Computed properties of Co7PtPd6 (P4/mmm)

Co7PtPd6 was modelled from Fe7PtPd6 (P4/mmm; itself made from FePd by substitution) by replacing Fe by Co.

Quantum ESPRESSO relaxed the cell in PBEsol, with GBRV 1.5 ultrasoft PBEsol pseudopotentials, cutoffs of 45 Ry for the orbitals and 360 Ry for the density, and Gaussian smearing of 0.1 eV. That geometry also served for MS2 (VASP). A copy was also relaxed with the machine-learned potential MACE-MPA-0.

Computing times, on virtual CPUs of a shared server
Method | k-points | One run
PBEsol (Quantum ESPRESSO) | 12×12×1 | 3.4 min on 16 CPUs
MS2 (VASP) | 12×12×1 | not given
MACE-MPA-0 | n/a | under 1 s on 1 CPU
One run is the wall time to compute the 14-atom cell from scratch, at fixed geometry with those k-points, plus any analysis of its bands, orbitals and charges, which differs between methods.

The density of states is a broadened average over interpolated bands, and can be 20% or more from the value at the Fermi level itself. The spins were started parallel, and another order may lie lower.

The crystal is tetragonal, P4/mmm (No. 123), with a = 2.639 Å, c = 25.663 Å. Its sites are Co 2g (0, 0, 0.1428), 1a (0, 0, 0), 2g (0, 0, 0.2856), 2g (0, 0, 0.4285); Pd 2h (1/2, 1/2, 0.0714), 2h (1/2, 1/2, 0.2141), 2h (1/2, 1/2, 0.3567); Pt 1d (1/2, 1/2, 1/2).

At 0 K, MACE-MPA-0 finds no imaginary vibration at the zone centre.

Spin moment per atom (μB): PBEsol gives 1.15, MS2 gives 1.12
Volume per atom (Å³): PBEsol gives 12.76, MACE-MPA-0 gives 13.43
Bulk modulus (GPa): MACE-MPA-0 gives 185
Density of states within 0.4 eV of E_F (states/eV per atom): PBEsol gives 1.20, MS2 gives 0.68

It has no band gap in PBEsol, and the states at the Fermi level are mainly Co d.